Relaxed structures: HAlO2

Films of HAlO2 with (110) faces were cut to different thicknesses. Each has the bulk's composition, and bare surfaces. The in-plane lattice was held at the bulk's, and all atoms relaxed.

The (110) surface of HAlO2 (Pnma), 4.1 Å film, relaxed in PBE (Quantum ESPRESSO):
24
Lattice="9.9528 0 0 0 4.4332 0 0 0 16.8191" pbc="T T F"
O 8.807 3.271 6.634
H 4.964 3.432 6.558
O 5.671 2.834 6.887
O 2.057 3.542 6.874
H 9.378 1.857 7.186
Al 0.392 3.925 7.192
H 2.995 0.48 7.262
Al 7.252 3.581 7.351
O 0.104 1.234 7.635
O 3.427 1.276 7.718
O 6.779 0.813 7.81
Al 5.068 1.724 8.367
Al 2.386 2.709 8.453
O 0.675 3.621 9.009
O 4.027 3.157 9.101
O 7.35 3.199 9.184
Al 0.202 0.852 9.469
Al 7.062 0.508 9.627
H 8.028 2.576 9.634
H 4.459 3.953 9.557
O 5.397 0.892 9.945
O 1.783 1.599 9.932
O 8.599 1.162 10.185
H 2.489 1.001 10.261

The (110) surface of HAlO2 (Pnma), 5.5 Å film, relaxed in PBE (Quantum ESPRESSO):
32
Lattice="9.9528 0 0 0 4.4332 0 0 0 18.1939" pbc="T T F"
H 5.869 3.682 4.873
O 5.262 2.921 5.025
O 6.962 0.528 5.893
H 9.944 3.808 5.908
Al 5.861 1.827 6.203
O 9.646 4.055 6.81
H 3.823 0.416 6.862
O 4.303 1.278 7.082
O 2.482 3.677 7.191
Al 7.81 4.224 7.187
O 6.893 2.706 7.505
Al 3.2 2.339 8.039
Al 1.085 4.306 7.997
H 7.313 2.023 8.139
O 1.662 1.456 8.632
O 8.049 0.653 8.685
O 3.965 2.87 9.509
O 0.399 3.672 9.561
H 4.701 4.24 10.055
Al 8.814 0.122 10.155
Al 0.976 2.089 10.197
O 5.121 0.49 10.689
O 9.532 1.461 11.003
Al 4.203 2.008 11.007
O 7.711 3.494 11.112
H 8.191 2.633 11.332
O 2.368 1.838 11.384
Al 6.153 4.044 11.991
H 2.07 1.591 12.286
O 5.052 2.744 12.301
O 6.752 0.704 13.169
H 6.145 1.466 13.32

The (110) surface of HAlO2 (Pnma), 6.9 Å film, relaxed in PBE (Quantum ESPRESSO):
40
Lattice="9.9528 0 0 0 4.4332 0 0 0 19.5686" pbc="T T F"
H 5.048 4.044 6.013
H 9 2.676 6.222
O 5.556 3.245 6.26
O 8.968 3.566 6.644
O 6.492 1.093 6.826
O 2.265 3.277 7.004
Al 7.157 3.995 7.135
H 3.32 0.248 7.274
Al 0.738 3.934 7.433
Al 5.265 2.059 7.634
O 3.701 1.034 7.796
O 0.722 1.184 8.03
Al 2.291 2.174 8.496
O 6.659 2.984 8.55
H 7.719 1.557 8.594
O 8.092 0.649 8.795
H 4.116 3.968 9.047
O 4.066 2.984 9.171
O 0.821 3.438 9.221
Al 9.751 0.455 9.57
Al 6.823 3.978 9.999
O 5.8 0.995 10.348
O 2.555 1.45 10.398
H 2.505 0.465 10.522
O 8.482 3.784 10.773
O 9.915 1.449 11.019
H 8.855 2.876 10.975
Al 4.33 2.259 11.073
O 5.899 3.249 11.539
O 2.92 3.399 11.773
Al 1.356 2.374 11.935
Al 5.883 0.499 12.135
H 3.301 4.185 12.295
Al 9.417 0.438 12.434
O 4.356 1.156 12.565
O 0.129 3.34 12.743
O 7.606 0.867 12.925
O 1.065 1.188 13.308
H 7.574 1.757 13.346
H 1.573 0.389 13.556
